Relaxed structures: In3GaTe2Se2

Sheets with different numbers of (001) layers were taken from layered In3GaTe2Se2, stacked as in the bulk. Indices refer to the conventional cell of the ordered crystal (Pm). Each sheet stands free in vacuum, and its atoms and in-plane lattice relaxed.

In3GaTe2Se2 (Pm), relaxed in rVV10 (our DFT code):
{"group": "Pm", "cell": {"a": 7.274, "b": 4.187, "c": 8.865, "beta": 104.59}, "sites": [["Ga", "1b", 0.5071, 0.5, 0.9996], ["In", "1a", 0.0026, 0, 0.0103], ["In", "1a", 0.1142, 0, 0.3389], ["In", "1b", 0.595, 0.5, 0.3117], ["Se", "1a", 0.6211, 0, 0.8753], ["Se", "1b", 0.3274, 0.5, 0.4763], ["Te", "1a", 0.8133, 0, 0.4944], ["Te", "1b", 0.1347, 0.5, 0.8397]]}

In3GaTe2Se2 (Pm), relaxed in r2SCAN+D4+SOC (our DFT code):
{"group": "Pm", "cell": {"a": 7.118, "b": 4.099, "c": 9.004, "beta": 104.0}, "sites": [["Ga", "1b", 0.5083, 0.5, 0.0065], ["In", "1a", 0.0049, 0, 0.0147], ["In", "1a", 0.1123, 0, 0.3314], ["In", "1b", 0.5933, 0.5, 0.3074], ["Se", "1a", 0.6244, 0, 0.8881], ["Se", "1b", 0.3224, 0.5, 0.4646], ["Te", "1a", 0.8113, 0, 0.4839], ["Te", "1b", 0.1386, 0.5, 0.8495]]}

A sheet of In3GaTe2Se2 (Pm), 1 layer, relaxed in HSE06+D3 (VASP):
8
Lattice="7.1114 0 0 0 4.1025 0 0 0 18.6193" pbc="T T F"
Te 1.317 2.051 6.519
Se 4.68 0 6.892
Ga 3.593 2.051 7.926
In 0.013 0 7.953
In 3.549 2.051 10.569
In 0.076 0 10.722
Se 1.26 2.051 11.894
Te 4.733 0 12.086

A sheet of In3GaTe2Se2 (Pm), 1 layer, relaxed in rVV10 (our DFT code):
8
Lattice="7.2223 0 0 0 4.1741 0 0 0 18.6193" pbc="T T F"
Te 1.336 2.087 6.462
Se 4.755 0 6.831
In 0.017 0 7.939
Ga 3.648 2.087 7.9
In 3.606 2.087 10.581
In 0.075 0 10.749
Se 1.282 2.087 11.958
Te 4.8 0 12.142

A sheet of In3GaTe2Se2 (Pm), 1 layer, relaxed in r2SCAN+D3(BJ) (our DFT code):
8
Lattice="7.091 0 0 0 4.095 0 0 0 18.6193" pbc="T T F"
Te 1.313 2.047 6.509
Se 4.668 0 6.889
Ga 3.58 2.047 7.921
In 0.019 0 7.965
In 3.536 2.047 10.553
In 0.076 0 10.727
Se 1.259 2.047 11.909
Te 4.713 0 12.089

A sheet of In3GaTe2Se2 (Pm), 2 layers, relaxed in HSE06+D3 (VASP):
16
Lattice="7.1095 0 0 0 4.0976 0 0 0 27.2015" pbc="T T F"
Te 1.326 2.049 6.397
Se 4.699 0 6.772
In 0.032 0 7.845
Ga 3.604 2.049 7.796
In 3.553 2.049 10.434
In 0.092 0 10.616
Se 1.281 2.049 11.785
Te 4.733 0 11.951
Te 6.236 2.049 15.236
Se 2.481 0 15.58
Ga 1.407 2.049 16.629
In 4.917 0 16.656
In 1.362 2.049 19.271
In 4.985 0 19.424
Se 6.178 2.049 20.589
Te 2.537 0 20.797

A sheet of In3GaTe2Se2 (Pm), 2 layers, relaxed in rVV10 (our DFT code):
16
Lattice="7.2444 0 0 0 4.1797 0 0 0 27.2015" pbc="T T F"
Te 1.346 2.09 6.459
Se 4.804 0 6.823
Ga 3.679 2.09 7.865
In 0.041 0 7.952
In 3.622 2.09 10.54
In 0.1 0 10.772
Se 1.326 2.09 11.972
Te 4.809 0 12.102
Te 6.348 2.09 15.084
Se 2.522 0 15.393
In 4.995 0 16.534
Ga 1.435 2.09 16.489
In 1.392 2.09 19.173
In 5.07 0 19.344
Se 6.297 2.09 20.532
Te 2.575 0 20.745

A sheet of In3GaTe2Se2 (Pm), 2 layers, relaxed in r2SCAN+D3(BJ) (our DFT code):
16
Lattice="7.0986 0 0 0 4.0938 0 0 0 27.2015" pbc="T T F"
Te 1.324 2.047 6.458
Se 4.702 0 6.836
In 0.042 0 7.929
Ga 3.601 2.047 7.851
In 3.549 2.047 10.476
In 0.1 0 10.697
Se 1.295 2.047 11.871
Te 4.719 0 12.012
Te 6.222 2.047 15.171
Se 2.47 0 15.502
In 4.901 0 16.601
Ga 1.401 2.047 16.558
In 1.358 2.047 19.19
In 4.972 0 19.361
Se 6.168 2.047 20.53
Te 2.524 0 20.736

A sheet of In3GaTe2Se2 (Pm), 2 layers, relaxed in r2SCAN+D4+SOC (our DFT code):
16
Lattice="7.1073 0 0 0 4.0984 0 0 0 27.2015" pbc="T T F"
Te 1.321 2.049 6.43
Se 4.699 0 6.809
Ga 3.6 2.049 7.826
In 0.034 0 7.896
In 3.548 2.049 10.453
In 0.093 0 10.664
Se 1.287 2.049 11.839
Te 4.722 0 11.989
Te 6.235 2.049 15.197
Se 2.48 0 15.534
In 4.915 0 16.627
Ga 1.409 2.049 16.586
In 1.365 2.049 19.22
In 4.985 0 19.389
Se 6.181 2.049 20.557
Te 2.534 0 20.764
